Relaxed structures: Ni2AuSn4

Biaxial strain was applied to Ni2AuSn4 in the (11-20) plane. Positive strain is tensile. The atoms and the rest of the lattice relaxed, so that the only stress is the imposed one.

Ni2AuSn4 (R-3m), relaxed in r2SCAN (VASP):
{"group": "R-3m", "cell": {"a": 4.241, "c": 26.617}, "sites": [["Au", "3a", 0, 0, 0], ["Ni", "6c", 0, 0, 0.0995], ["Sn", "6c", 0, 0, 0.2004], ["Sn", "6c", 0, 0, 0.3894]]}

Ni2AuSn4 (R-3m), relaxed in PBEsol (VASP):
{"group": "R-3m", "cell": {"a": 4.218, "c": 26.467}, "sites": [["Au", "3a", 0, 0, 0], ["Ni", "6c", 0, 0, 0.0993], ["Sn", "6c", 0, 0, 0.2005], ["Sn", "6c", 0, 0, 0.3887]]}

Ni2AuSn4 (R-3m), +1.2% biaxial strain in the (11-20) plane, relaxed in r2SCAN (VASP):
{"group": "C2/m", "cell": {"a": 7.433, "b": 4.196, "c": 9.314, "beta": 105.43}, "sites": [["Au", "2a", 0, 0, 0], ["Ni", "4i", 0.098, 0, 0.2984], ["Sn", "4i", 0.113, 0.5, 0.8318], ["Sn", "4i", 0.1992, 0, 0.6009]]}

Ni2AuSn4 (R-3m), +1.2% biaxial strain in the (11-20) plane, relaxed in PBEsol (VASP):
{"group": "C2/m", "cell": {"a": 7.393, "b": 4.172, "c": 9.262, "beta": 105.43}, "sites": [["Au", "2a", 0, 0, 0], ["Ni", "4i", 0.0978, 0, 0.2977], ["Sn", "4i", 0.1138, 0.5, 0.8339], ["Sn", "4i", 0.1991, 0, 0.601]]}

Ni2AuSn4 (R-3m), +2.4% biaxial strain in the (11-20) plane, relaxed in r2SCAN (VASP):
{"group": "C2/m", "cell": {"a": 7.521, "b": 4.15, "c": 9.424, "beta": 105.43}, "sites": [["Au", "2a", 0, 0, 0], ["Ni", "4i", 0.0966, 0, 0.2983], ["Sn", "4i", 0.1156, 0.5, 0.832], ["Sn", "4i", 0.1977, 0, 0.6004]]}

Ni2AuSn4 (R-3m), +2.4% biaxial strain in the (11-20) plane, relaxed in PBEsol (VASP):
{"group": "C2/m", "cell": {"a": 7.481, "b": 4.123, "c": 9.372, "beta": 105.43}, "sites": [["Au", "2a", 0, 0, 0], ["Ni", "4i", 0.0962, 0, 0.2975], ["Sn", "4i", 0.1165, 0.5, 0.8341], ["Sn", "4i", 0.1976, 0, 0.6006]]}

Ni2AuSn4 (R-3m), +3.6% biaxial strain in the (11-20) plane, relaxed in r2SCAN (VASP):
{"group": "C2/m", "cell": {"a": 7.609, "b": 4.1, "c": 9.535, "beta": 105.43}, "sites": [["Au", "2a", 0, 0, 0], ["Ni", "4i", 0.0951, 0, 0.2985], ["Sn", "4i", 0.1184, 0.5, 0.8325], ["Sn", "4i", 0.1962, 0, 0.5999]]}

Ni2AuSn4 (R-3m), +3.6% biaxial strain in the (11-20) plane, relaxed in PBEsol (VASP):
{"group": "C2/m", "cell": {"a": 7.569, "b": 4.072, "c": 9.481, "beta": 105.43}, "sites": [["Au", "2a", 0, 0, 0], ["Ni", "4i", 0.0947, 0, 0.2976], ["Sn", "4i", 0.1194, 0.5, 0.8346], ["Sn", "4i", 0.1961, 0, 0.6001]]}

Ni2AuSn4 (R-3m), +3.6% biaxial strain in the (11-20) plane, other dimensions held, relaxed in r2SCAN (VASP):
{"group": "C2/m", "cell": {"a": 7.609, "b": 4.241, "c": 9.535, "beta": 105.43}, "sites": [["Au", "2a", 0, 0, 0], ["Ni", "4i", 0.0974, 0, 0.2984], ["Sn", "4i", 0.1134, 0.5, 0.8308], ["Sn", "4i", 0.1984, 0, 0.6005]]}

Ni2AuSn4 (R-3m), +3.6% biaxial strain in the (11-20) plane, other dimensions held, relaxed in PBEsol (VASP):
{"group": "C2/m", "cell": {"a": 7.569, "b": 4.218, "c": 9.481, "beta": 105.43}, "sites": [["Au", "2a", 0, 0, 0], ["Ni", "4i", 0.0971, 0, 0.2976], ["Sn", "4i", 0.1143, 0.5, 0.8334], ["Sn", "4i", 0.1984, 0, 0.6008]]}
